Relaxed structures: Ru11Rh

One point defect at a time was put into Ru11Rh: Ru vacancy (site 7 of 8); Ru vacancy (site 8 of 8); H interstitial. The perfect cell has 36 atoms. Its lattice was held, and the atoms relaxed.

Ru11Rh (Amm2), relaxed in PBEsol:
{"group": "Amm2", "cell": {"a": 8.499, "b": 2.69, "c": 13.996}, "sites": [["Rh", "2a", 0, 0, 0.5558], ["Ru", "2a", 0, 0, 0.2234], ["Ru", "2a", 0, 0, 0.8873], ["Ru", "2b", 0.5, 0, 0.2224], ["Ru", "2b", 0.5, 0, 0.5558], ["Ru", "2b", 0.5, 0, 0.8884], ["Ru", "4c", 0.2505, 0, 0.7779], ["Ru", "4c", 0.2513, 0, 0.4441], ["Ru", "4c", 0.2526, 0, 0.1114]]}

A neutral Ru vacancy (site 7 of 8) in Ru11Rh (Amm2), 36-atom cell, relaxed in r2SCAN:
{"group": "Amm2", "cell": {"a": 8.53, "b": 8.107, "c": 14.063}, "sites": [["Rh", "2a", 0, 0, 0.5559], ["Rh", "4d", 0, 0.1674, 0.0561], ["Ru", "2a", 0, 0, 0.2233], ["Ru", "2b", 0.5, 0, 0.2225], ["Ru", "2b", 0.5, 0, 0.5559], ["Ru", "2b", 0.5, 0, 0.8886], ["Ru", "4c", 0.2495, 0, 0.7805], ["Ru", "4c", 0.2516, 0, 0.4443], ["Ru", "4c", 0.2533, 0, 0.1104], ["Ru", "4d", 0, 0.1641, 0.3873], ["Ru", "4d", 0, 0.1668, 0.7226], ["Ru", "4e", 0.5, 0.1656, 0.7225], ["Ru", "4e", 0.5, 0.1671, 0.3889], ["Ru", "4e", 0.5, 0.1674, 0.0553], ["Ru", "8f", 0.2513, 0.1675, 0.2781], ["Ru", "8f", 0.2516, 0.1643, 0.9433], ["Ru", "8f", 0.2527, 0.1663, 0.6113]]}

A neutral Ru vacancy (site 7 of 8) in Ru11Rh (Amm2), 36-atom cell, relaxed in PBEsol:
{"group": "Amm2", "cell": {"a": 8.499, "b": 8.069, "c": 13.996}, "sites": [["Rh", "2a", 0, 0, 0.5558], ["Rh", "4d", 0, 0.1672, 0.056], ["Ru", "2a", 0, 0, 0.2232], ["Ru", "2b", 0.5, 0, 0.2225], ["Ru", "2b", 0.5, 0, 0.5559], ["Ru", "2b", 0.5, 0, 0.8886], ["Ru", "4c", 0.2494, 0, 0.7803], ["Ru", "4c", 0.2513, 0, 0.4443], ["Ru", "4c", 0.253, 0, 0.1105], ["Ru", "4d", 0, 0.1645, 0.3874], ["Ru", "4d", 0, 0.1668, 0.7227], ["Ru", "4e", 0.5, 0.1657, 0.7225], ["Ru", "4e", 0.5, 0.1671, 0.389], ["Ru", "4e", 0.5, 0.1674, 0.0553], ["Ru", "8f", 0.2511, 0.1675, 0.2781], ["Ru", "8f", 0.2513, 0.1643, 0.9433], ["Ru", "8f", 0.2523, 0.1664, 0.6113]]}

A neutral Ru vacancy (site 8 of 8) in Ru11Rh (Amm2), 36-atom cell, relaxed in r2SCAN:
{"group": "Amm2", "cell": {"a": 8.53, "b": 8.107, "c": 14.063}, "sites": [["Rh", "2a", 0, 0, 0.5563], ["Rh", "4d", 0, 0.167, 0.0555], ["Ru", "2a", 0, 0, 0.2239], ["Ru", "2a", 0, 0, 0.8877], ["Ru", "2b", 0.5, 0, 0.2221], ["Ru", "2b", 0.5, 0, 0.5557], ["Ru", "4c", 0.2511, 0, 0.4443], ["Ru", "4c", 0.2519, 0, 0.1104], ["Ru", "4c", 0.2519, 0, 0.7805], ["Ru", "4d", 0, 0.1652, 0.7237], ["Ru", "4d", 0, 0.1676, 0.388], ["Ru", "4e", 0.5, 0.1645, 0.3883], ["Ru", "4e", 0.5, 0.1677, 0.7212], ["Ru", "4e", 0.5, 0.1685, 0.0566], ["Ru", "8f", 0.2498, 0.1671, 0.2781], ["Ru", "8f", 0.2522, 0.1649, 0.9426], ["Ru", "8f", 0.2528, 0.1664, 0.6115]]}

A neutral Ru vacancy (site 8 of 8) in Ru11Rh (Amm2), 36-atom cell, relaxed in PBEsol:
{"group": "Amm2", "cell": {"a": 8.499, "b": 8.069, "c": 13.996}, "sites": [["Rh", "2a", 0, 0, 0.5562], ["Rh", "4d", 0, 0.167, 0.0555], ["Ru", "2a", 0, 0, 0.2237], ["Ru", "2a", 0, 0, 0.8878], ["Ru", "2b", 0.5, 0, 0.2221], ["Ru", "2b", 0.5, 0, 0.5557], ["Ru", "4c", 0.2511, 0, 0.4443], ["Ru", "4c", 0.2517, 0, 0.1105], ["Ru", "4c", 0.2518, 0, 0.7803], ["Ru", "4d", 0, 0.1653, 0.7236], ["Ru", "4d", 0, 0.1674, 0.3882], ["Ru", "4e", 0.5, 0.1648, 0.3883], ["Ru", "4e", 0.5, 0.1675, 0.7213], ["Ru", "4e", 0.5, 0.1682, 0.0565], ["Ru", "8f", 0.2497, 0.1671, 0.2781], ["Ru", "8f", 0.2521, 0.1648, 0.9428], ["Ru", "8f", 0.2526, 0.1664, 0.6114]]}

A neutral H interstitial in Ru11Rh (Amm2), 36-atom cell, relaxed in r2SCAN:
37
Lattice="0 -8.1068 0 0 -4.0534 7.0313 -8.5296 0 0" pbc="T T T"
Ru -4.26 -6.75 0.788
Rh -0.021 -6.729 0.799
Ru -4.263 -4.053 0.784
Rh -0.001 -4.053 0.787
Ru -4.26 -1.357 0.788
Rh -0.021 -1.378 0.799
Ru -6.354 -8.107 1.596
Ru -2.164 -8.107 1.572
Ru -6.368 -5.397 1.572
Ru -2.162 -5.401 1.569
Ru -6.368 -2.71 1.572
Ru -2.162 -2.705 1.569
Ru -4.26 -8.107 3.133
Ru -4.264 -5.405 3.128
Ru 0 -5.404 3.143
Ru -4.264 -2.702 3.128
Ru 0 -2.702 3.143
Ru -0.003 -8.107 3.154
Ru -6.392 -9.456 3.909
Ru -2.138 -9.457 3.908
Ru -6.392 -6.758 3.909
Ru -2.138 -6.756 3.908
Ru -6.389 -4.053 3.901
Ru -2.142 -4.053 3.904
Ru -0.003 -9.452 5.438
Ru -0.003 -6.761 5.438
Ru -0.022 -4.053 5.414
Ru -4.26 -9.454 5.458
Ru -4.26 -6.76 5.458
Ru -4.26 -4.053 5.454
Ru -6.363 -10.785 6.233
Ru -2.152 -10.805 6.242
Ru -6.386 -8.107 6.244
Ru -2.145 -8.107 6.245
Ru -6.363 -5.429 6.233
Ru -2.152 -5.408 6.242
H -7.459 -4.053 7.025

A neutral H interstitial in Ru11Rh (Amm2), 36-atom cell, relaxed in PBEsol:
37
Lattice="0 -8.0692 0 0 -4.0346 6.9982 -8.4987 0 0" pbc="T T T"
Ru -4.245 -6.719 0.783
Rh -0.02 -6.698 0.795
Ru -4.248 -4.035 0.78
Rh -0.001 -4.035 0.782
Rh -0.02 -1.371 0.795
Ru -4.245 -1.35 0.783
Ru -6.333 -8.069 1.588
Ru -2.153 -8.069 1.564
Ru -6.348 -5.372 1.564
Ru -2.152 -5.376 1.561
Ru -6.348 -2.697 1.564
Ru -2.152 -2.693 1.561
Ru -4.244 -8.069 3.118
Ru -0.003 -8.069 3.137
Ru -4.248 -5.38 3.113
Ru 0 -5.379 3.127
Ru -4.248 -2.69 3.113
Ru 0 -2.69 3.127
Ru -6.369 -9.412 3.891
Ru -2.129 -9.414 3.89
Ru -6.369 -6.726 3.891
Ru -2.129 -6.725 3.89
Ru -6.366 -4.035 3.883
Ru -2.134 -4.035 3.885
Ru -4.244 -9.41 5.433
Ru -0.003 -9.409 5.415
Ru -4.244 -6.728 5.433
Ru -0.003 -6.73 5.415
Ru -4.245 -4.035 5.429
Ru -0.021 -4.035 5.391
Ru -2.142 -10.755 6.213
Ru -6.342 -10.735 6.204
Ru -6.364 -8.069 6.216
Ru -2.136 -8.069 6.216
Ru -6.342 -5.403 6.204
Ru -2.142 -5.383 6.213
H -7.435 -4.035 6.993
